Relaxed structures: Cu2CoCrO4

In Cu2CoCrO4, one O atom in 16 (next to 3 Co and 1 Cu) was replaced by N, F or Cl. All runs used one cell of 32 atoms, in which the atoms and the lattice relaxed.

Cu2CoCrO4 (C2/m), spin-polarized, relaxed in r2SCAN:
{"group": "C2/m", "cell": {"a": 4.979, "b": 2.906, "c": 11.353, "beta": 90.17}, "sites": [["Co", "2a", 0, 0, 0], ["Cr", "2c", 0, 0, 0.5], ["Cu", "4i", 0.1646, 0.5, 0.7549], ["O", "4i", 0.1647, 0.5, 0.5923], ["O", "4i", 0.1653, 0.5, 0.9162]]}

N substituting for O (next to 3 Co and 1 Cu) in Cu2CoCrO4 (C2/m), 1 in 16, spin-polarized, relaxed in r2SCAN (doubtful):
32
Lattice="-2.9083 4.9826 -0.007 -2.9083 -4.9826 0.007 2.9083 -0.0159 11.3351" pbc="T T T"
Co -2.908 -4.964 0.037
Co -4.345 -2.5 0.033
Co -1.472 -2.5 0.033
Co -2.908 0.001 0.006
N -2.908 -3.317 0.908
O -4.359 -0.822 0.96
O -1.458 -0.822 0.96
O -2.908 1.663 0.957
Cu -2.908 -3.316 2.725
Cu -4.357 -0.822 2.783
Cu -1.459 -0.822 2.783
Cu -2.908 1.662 2.779
O -1.454 -0.827 4.621
O -2.908 1.662 4.617
O 0 1.663 4.603
O -1.454 4.156 4.614
Cr -1.456 -2.502 5.667
Cr -2.908 -0.008 5.672
Cr 0 -0.003 5.667
Cr -1.452 2.481 5.66
O -1.454 -4.171 6.72
O -2.908 -1.683 6.708
O 0 -1.681 6.712
O -1.454 0.812 6.713
Cu 0 3.299 8.547
Cu 0 -1.689 8.563
Cu -1.459 0.812 8.562
Cu 1.459 0.812 8.562
O 0 -1.678 10.395
O -1.451 0.808 10.393
O 1.451 0.808 10.393
O 0 3.301 10.353

F substituting for O (next to 3 Co and 1 Cu) in Cu2CoCrO4 (C2/m), 1 in 16, spin-polarized, relaxed in PBEsol:
32
Lattice="-2.8994 4.9003 -0.0161 -2.9005 -4.901 0.0169 2.8983 -0.0367 11.4291" pbc="T T T"
Co -2.913 0.003 0.003
O -2.913 1.654 0.945
O -4.368 -0.799 0.956
O -1.458 -0.8 0.955
F -2.919 -3.253 1.115
Cu -4.379 -0.808 2.797
Cu -1.448 -0.808 2.795
Cu -2.913 1.673 2.787
Cu -2.917 -3.266 2.967
O -2.914 1.659 4.647
O -1.457 4.09 4.638
O -1.47 -0.81 4.653
O -0.013 1.623 4.749
Cr -1.455 -2.45 5.749
Cr -0.014 -0.063 5.746
Cr -2.914 0.007 5.709
Cr -1.472 2.448 5.733
O -1.469 -4.123 6.797
O -0.013 -1.69 6.824
O -2.914 -1.648 6.777
O -1.459 0.777 6.782
Cu -1.458 0.765 8.633
Cu 1.428 0.768 8.632
Cu -0.009 3.244 8.594
Cu -0.016 -1.681 8.665
O -0.011 3.233 10.413
O -0.016 -1.688 10.494
O -1.467 0.775 10.472
O 1.437 0.775 10.47
Co -1.429 2.434 11.378
Co 1.4 2.435 11.378
Co -0.014 4.837 11.367

F substituting for O (next to 3 Co and 1 Cu) in Cu2CoCrO4 (C2/m), 1 in 16, spin-polarized, relaxed in r2SCAN (doubtful):
32
Lattice="-2.9839 5.0932 -0.006 -2.9829 -5.0926 0.0058 2.9837 -0.0141 11.3966" pbc="T T T"
Co -2.997 0.013 0.025
O -4.405 -0.921 0.999
O -1.588 -0.922 0.999
O -2.997 1.854 1
F -2.998 -3.474 1.156
Cu -4.496 -0.895 2.829
Cu -1.498 -0.896 2.828
Cu -2.997 1.852 2.819
Cu -2.997 -3.428 2.971
O -1.498 -0.826 4.684
O -2.997 1.731 4.671
O -1.514 4.266 4.678
O -0.013 1.702 4.755
Cr -1.496 -2.537 5.72
Cr -2.997 0.026 5.691
Cr -0.014 -0.005 5.744
Cr -1.514 2.555 5.714
O -2.996 -1.681 6.675
O -0.013 -1.713 6.746
O -1.513 0.845 6.75
O -1.497 -4.248 6.756
Cu -0.014 3.421 8.474
Cu -0.013 -1.814 8.592
Cu -1.531 0.876 8.616
Cu 1.504 0.873 8.616
O -0.013 3.335 10.241
O -0.013 -1.824 10.405
O -1.461 0.896 10.46
O 1.433 0.895 10.459
Co -1.457 2.586 11.342
Co 1.43 2.587 11.342
Co -0.014 4.981 11.316

Cl substituting for O (next to 3 Co and 1 Cu) in Cu2CoCrO4 (C2/m), 1 in 16, spin-polarized, relaxed in PBEsol:
32
Lattice="-2.9226 4.9441 -0.0402 -2.9226 -4.9441 0.0402 2.9226 -0.0896 11.5245" pbc="T T T"
O -4.408 -0.784 0.919
O -1.438 -0.784 0.919
O -2.923 1.698 0.903
Cl -2.923 -3.225 1.204
Cu -4.436 -0.816 2.804
Cu -1.409 -0.816 2.804
Cu -2.923 1.672 2.787
Cu -2.923 -3.547 3.185
O -1.471 -0.871 4.692
O -2.923 1.637 4.674
O -1.452 4.073 4.651
O 0 1.565 4.905
Cr -2.923 -0.027 5.736
Cr -1.443 -2.507 5.822
Cr 0 -0.15 5.816
Cr -1.48 2.437 5.781
O -2.923 -1.681 6.818
O -1.461 0.738 6.815
O -1.461 -4.206 6.855
O 0 -1.763 6.895
Cu 0 3.252 8.609
Cu 0 -1.731 8.73
Cu -1.453 0.73 8.668
Cu 1.453 0.73 8.668
O 0 3.231 10.42
O 0 -1.715 10.548
O -1.444 0.742 10.504
O 1.444 0.742 10.504
Co -2.923 -0.094 11.43
Co -1.407 2.432 11.419
Co 1.407 2.432 11.419
Co 0 -0.063 11.494
